Computed properties of In5N2Sb3 (R3m)

In5N2Sb3 was modelled from In5P2Sb3 (R3m; itself made from InSb by substitution) by replacing P by N.

How was it computed?
Quantum ESPRESSO relaxed the cell in PBEsol, with GBRV 1.5 ultrasoft PBEsol pseudopotentials, cutoffs of 50 Ry for the orbitals and 400 Ry for the density, and Gaussian smearing of 0.1 eV. A copy was also relaxed with the machine-learned potential PET-OMat-S.

Computing times, on virtual CPUs of a shared server
Method | k-points | One run
PBEsol (Quantum ESPRESSO) | 8×8×8 | 4.2 min on 16 CPUs
PET-OMat-S | n/a | under 1 s on 1 CPU
One run is the wall time to compute the 10-atom cell from scratch, at fixed geometry with those k-points, plus any analysis of its bands, orbitals and charges, which differs between methods.

The density of states is a broadened average over interpolated bands, and can be 20% or more from the value at the Fermi level itself.

Where are the atoms?
Trigonal, R3m (No. 160, hexagonal axes), with a = 4.104 Å, c = 53.111 Å
N 3a (0, 0, 0.4583), 3a (0, 0, 0.8415)
In 3a (0, 0, 0.0069), 3a (0, 0, 0.4185), 3a (0, 0, 0.8010), 3a (0, 0, 0.1828), 3a (0, 0, 0.5961)
Sb 3a (0, 0, 0.0589), 3a (0, 0, 0.2374), 3a (0, 0, 0.6485)

What does the calculation predict?
Method | Formation energy (eV/atom) | Volume per atom (Å³) | Bulk modulus (GPa) | Density of states at E_F (states/eV per atom)
PBEsol | 0.278 | 25.82 | n/a | 0.22
PET-OMat-S | 0.272 | 27.24 | 41 | n/a

It has no band gap in PBEsol.

What is known of its stability?
At 0 K, PET-OMat-S finds no imaginary vibration in a supercell of 40 atoms. In PBEsol it is unstable against its elements.